Relaxed structures: TiCo2NiSi5

In TiCo2NiSi5, every Ni atom was replaced by Ru, Pd, Ir or Pt. Each began in the structure of TiCo2NiSi5, and the atoms and the lattice relaxed within its symmetry.

TiCo2NiSi5 (P3m1), relaxed in PBEsol (GPAW):
{"group": "P3m1", "cell": {"a": 3.821, "c": 9.389}, "sites": [["Co", "1b", "1/3", "2/3", 0.0027], ["Co", "1c", "2/3", "1/3", 0.6747], ["Ni", "1a", 0, 0, 0.3242], ["Si", "1a", 0, 0, 0.0754], ["Si", "1b", "1/3", "2/3", 0.2461], ["Si", "1b", "1/3", "2/3", 0.7543], ["Si", "1c", "2/3", "1/3", 0.4161], ["Si", "1c", "2/3", "1/3", 0.9182], ["Ti", "1a", 0, 0, 0.5883]]}

TiCo2RuSi5 (P3m1), unstable to distortion according to a learned potential, relaxed in r2SCAN (VASP):
{"group": "P3m1", "cell": {"a": 3.905, "c": 9.472}, "sites": [["Co", "1b", "1/3", "2/3", 0.0006], ["Co", "1c", "2/3", "1/3", 0.6807], ["Ru", "1a", 0, 0, 0.3163], ["Si", "1a", 0, 0, 0.058], ["Si", "1b", "1/3", "2/3", 0.2493], ["Si", "1b", "1/3", "2/3", 0.7528], ["Si", "1c", "2/3", "1/3", 0.4296], ["Si", "1c", "2/3", "1/3", 0.9194], ["Ti", "1a", 0, 0, 0.5933]]}

TiCo2RuSi5 (P3m1), unstable to distortion according to a learned potential, relaxed in PBEsol (GPAW):
{"group": "P3m1", "cell": {"a": 3.906, "c": 9.445}, "sites": [["Co", "1b", "1/3", "2/3", 0.0014], ["Co", "1c", "2/3", "1/3", 0.6798], ["Ru", "1a", 0, 0, 0.3182], ["Si", "1a", 0, 0, 0.0592], ["Si", "1b", "1/3", "2/3", 0.2489], ["Si", "1b", "1/3", "2/3", 0.7513], ["Si", "1c", "2/3", "1/3", 0.4297], ["Si", "1c", "2/3", "1/3", 0.9195], ["Ti", "1a", 0, 0, 0.5921]]}

TiCo2PdSi5 (P3m1), relaxed in PBEsol (GPAW):
{"group": "P3m1", "cell": {"a": 3.825, "c": 9.952}, "sites": [["Co", "1b", "1/3", "2/3", 0.994], ["Co", "1c", "2/3", "1/3", 0.6796], ["Pd", "1a", 0, 0, 0.3294], ["Si", "1a", 0, 0, 0.0699], ["Si", "1b", "1/3", "2/3", 0.2205], ["Si", "1b", "1/3", "2/3", 0.7598], ["Si", "1c", "2/3", "1/3", 0.4383], ["Si", "1c", "2/3", "1/3", 0.9092], ["Ti", "1a", 0, 0, 0.5993]]}

TiCo2IrSi5 (P3m1), relaxed in PBEsol (GPAW):
{"group": "P3m1", "cell": {"a": 3.868, "c": 9.682}, "sites": [["Co", "1b", "1/3", "2/3", 0.9952], ["Co", "1c", "2/3", "1/3", 0.6816], ["Ir", "1a", 0, 0, 0.3246], ["Si", "1a", 0, 0, 0.0678], ["Si", "1b", "1/3", "2/3", 0.2298], ["Si", "1b", "1/3", "2/3", 0.7544], ["Si", "1c", "2/3", "1/3", 0.4334], ["Si", "1c", "2/3", "1/3", 0.9176], ["Ti", "1a", 0, 0, 0.5957]]}

TiCo2PtSi5 (P3m1), relaxed in PBEsol (GPAW):
{"group": "P3m1", "cell": {"a": 3.834, "c": 9.94}, "sites": [["Co", "1b", "1/3", "2/3", 0.994], ["Co", "1c", "2/3", "1/3", 0.6796], ["Pt", "1a", 0, 0, 0.3298], ["Si", "1a", 0, 0, 0.0688], ["Si", "1b", "1/3", "2/3", 0.2204], ["Si", "1b", "1/3", "2/3", 0.7595], ["Si", "1c", "2/3", "1/3", 0.4394], ["Si", "1c", "2/3", "1/3", 0.9096], ["Ti", "1a", 0, 0, 0.5988]]}

TiCo2PtSi5 (P3m1), held on the lattice of TiCo2NiSi5, relaxed in r2SCAN (VASP):
{"group": "P3m1", "cell": {"a": 3.816, "c": 9.405}, "sites": [["Co", "1b", "1/3", "2/3", 0.9951], ["Co", "1c", "2/3", "1/3", 0.6815], ["Pt", "1a", 0, 0, 0.3256], ["Si", "1a", 0, 0, 0.0625], ["Si", "1b", "1/3", "2/3", 0.2267], ["Si", "1b", "1/3", "2/3", 0.7546], ["Si", "1c", "2/3", "1/3", 0.4349], ["Si", "1c", "2/3", "1/3", 0.9187], ["Ti", "1a", 0, 0, 0.6004]]}

TiCo2PtSi5 (P3m1), held on the lattice of TiCo2NiSi5, relaxed in PBEsol (GPAW):
{"group": "P3m1", "cell": {"a": 3.82, "c": 9.39}, "sites": [["Co", "1b", "1/3", "2/3", 0.9949], ["Co", "1c", "2/3", "1/3", 0.681], ["Pt", "1a", 0, 0, 0.3261], ["Si", "1a", 0, 0, 0.0624], ["Si", "1b", "1/3", "2/3", 0.2279], ["Si", "1b", "1/3", "2/3", 0.7531], ["Si", "1c", "2/3", "1/3", 0.4357], ["Si", "1c", "2/3", "1/3", 0.9189], ["Ti", "1a", 0, 0, 0.6001]]}
